Relaxed structures: Ba7Bi3O2

One point defect at a time was put into Ba7Bi3O2: Ba vacancy (site 2 of 3); Bi vacancy (9-fold site); N interstitial. The perfect cell has 24 atoms. Its lattice was held, and the atoms relaxed.

A neutral Ba vacancy (site 2 of 3) in Ba7Bi3O2 (I4/mmm), 24-atom cell, relaxed in r2SCAN:
23
Lattice="5.3681 5.3681 0 5.3681 -5.3681 0 2.6841 2.6841 -14.8214" pbc="T T T"
Bi 5.368 5.368 -14.82
Ba 8.052 2.684 -14.696
O 2.684 2.684 -12.36
O 8.052 2.684 -11.937
Ba 8.057 -0.076 -11.823
Ba 5.293 2.689 -11.823
Ba 10.812 2.679 -11.823
Ba 8.047 5.444 -11.823
Bi 5.368 0 -9.594
Bi 5.368 5.368 -9.562
Ba 8.052 2.684 -8.959
Ba 5.368 0 -6.255
Ba 5.368 5.368 -6.166
Bi 8.052 2.684 -5.35
Bi 2.684 2.684 -5.23
Ba 5.374 -2.675 -2.868
Ba 2.693 0.006 -2.868
Ba 8.043 -0.006 -2.868
Ba 5.362 2.675 -2.868
O 5.368 5.368 -2.725
O 5.368 0 -2.514
Bi 8.052 2.684 -0.007
Ba 5.368 5.368 -0.028

A neutral Ba vacancy (site 2 of 3) in Ba7Bi3O2 (I4/mmm), 24-atom cell, relaxed in PBEsol:
23
Lattice="5.3075 5.3075 0 5.3075 -5.3075 0 2.6538 2.6538 -14.4911" pbc="T T T"
Bi 5.308 5.308 -14.488
Ba 7.961 2.654 -14.363
O 2.654 2.654 -12.078
Ba 7.967 -0.075 -11.562
Ba 10.691 2.648 -11.562
Ba 5.232 2.66 -11.562
O 7.961 2.654 -11.647
Ba 7.955 5.383 -11.562
Bi 5.308 0 -9.368
Bi 5.308 5.308 -9.33
Ba 7.961 2.654 -8.769
Ba 5.308 0 -6.075
Ba 5.308 5.308 -5.968
Bi 7.961 2.654 -5.226
Bi 2.654 2.654 -5.141
Ba 5.315 -2.642 -2.808
Ba 2.665 0.008 -2.808
Ba 7.95 -0.008 -2.808
Ba 5.3 2.642 -2.808
O 5.308 5.308 -2.731
O 5.308 0 -2.488
Bi 2.654 -2.654 0
Ba 5.308 5.308 -0.045

A neutral Bi vacancy (9-fold site) in Ba7Bi3O2 (I4/mmm), 24-atom cell, relaxed in r2SCAN:
23
Lattice="5.3681 5.3681 0 5.3681 -5.3681 0 2.6841 2.6841 -14.8214" pbc="T T T"
O 2.684 2.684 -12.322
O 8.052 2.684 -12.215
Ba 8.055 -0.015 -11.98
Ba 5.353 2.686 -11.98
Ba 10.751 2.682 -11.98
Ba 8.05 5.383 -11.98
Bi 5.368 0 -9.463
Bi 5.368 5.368 -9.456
Ba 8.052 2.684 -8.752
Ba 2.684 2.684 -8.393
Ba 5.368 0 -5.898
Ba 5.368 5.368 -5.87
Bi 8.052 2.684 -5.299
O 5.368 0 -2.874
O 5.368 5.368 -2.945
Ba 5.366 -2.68 -2.842
Ba 2.688 -0.002 -2.842
Ba 8.048 0.002 -2.842
Ba 5.37 2.68 -2.842
Bi 8.052 2.684 -0.056
Ba 5.368 0 -0.007
Bi 2.684 2.684 -0.017
Ba 5.368 5.368 -0.049

A neutral Bi vacancy (9-fold site) in Ba7Bi3O2 (I4/mmm), 24-atom cell, relaxed in PBEsol:
23
Lattice="5.3075 5.3075 0 5.3075 -5.3075 0 2.6538 2.6538 -14.4911" pbc="T T T"
Ba 7.961 2.654 -14.481
O 2.654 2.654 -11.954
O 7.961 2.654 -11.894
Ba 7.962 -0.009 -11.724
Ba 5.298 2.655 -11.724
Ba 10.624 2.653 -11.724
Ba 7.961 5.317 -11.724
Bi 5.308 0 -9.242
Bi 5.308 5.308 -9.242
Ba 7.961 2.654 -8.624
Ba 2.654 2.654 -8.402
Ba 5.308 0 -5.704
Ba 5.308 5.308 -5.7
Bi 7.961 2.654 -5.191
O 5.308 0 -2.907
O 5.308 5.308 -2.923
Ba 5.292 -2.652 -2.739
Ba 2.656 -0.015 -2.739
Ba 7.959 0.015 -2.739
Ba 5.323 2.652 -2.739
Bi 7.961 2.654 -0.053
Bi 2.654 2.654 -0.026
Ba 5.308 5.308 -0.018

A neutral N interstitial in Ba7Bi3O2 (I4/mmm), 24-atom cell, relaxed in r2SCAN:
25
Lattice="5.3681 5.3681 0 5.3681 -5.3681 0 2.6841 2.6841 -14.8214" pbc="T T T"
Bi 5.375 5.369 -14.795
Bi 10.695 5.368 -14.711
Ba 8.072 0.015 -12.06
Ba 5.405 2.689 -12.056
O 8.066 2.684 -12.081
O 2.713 2.687 -12.006
Ba 10.74 2.684 -11.994
Ba 8.08 5.355 -12.01
Bi 5.413 -0.018 -9.53
Bi 5.401 5.391 -9.532
Ba 2.805 2.7 -9.144
Ba 7.997 2.673 -8.896
Ba 5.646 -0.488 -5.899
Ba 11.022 0.49 -5.914
Bi 3.295 2.681 -5.682
Bi 8.047 2.683 -5.403
N 6.837 -2.69 -4.341
Ba 7.992 -0.506 -3.03
Ba 2.621 0.502 -3.022
Ba 5.713 2.684 -2.896
Ba 4.98 -2.687 -2.728
O 5.368 0.058 -2.66
O 5.364 5.307 -2.63
Ba 5.369 0.039 -0.081
Ba 5.346 5.328 -0.065

A neutral N interstitial in Ba7Bi3O2 (I4/mmm), 24-atom cell, relaxed in PBEsol:
25
Lattice="5.3075 5.3075 0 5.3075 -5.3075 0 2.6538 2.6538 -14.4911" pbc="T T T"
Bi 5.315 5.309 -14.468
Bi 10.568 5.307 -14.386
Ba 7.976 0.015 -11.792
Ba 5.338 2.657 -11.785
O 7.97 2.654 -11.755
O 2.674 2.657 -11.727
Ba 10.612 2.654 -11.734
Ba 7.979 5.295 -11.738
Bi 5.341 -0.014 -9.311
Bi 10.632 0.02 -9.31
Ba 2.746 2.671 -8.964
Ba 7.902 2.641 -8.737
Ba 10.899 0.483 -5.755
Ba 5.585 -0.485 -5.745
Bi 3.291 2.65 -5.575
Bi 7.96 2.652 -5.288
N 6.77 -2.658 -4.251
Ba 7.915 -0.492 -2.963
Ba 2.604 0.489 -2.956
Ba 5.65 2.654 -2.83
Ba 4.934 -2.657 -2.654
O 5.311 0.052 -2.621
O 5.309 5.253 -2.606
Ba 5.308 0.04 -0.074
Ba 5.29 5.267 -0.057
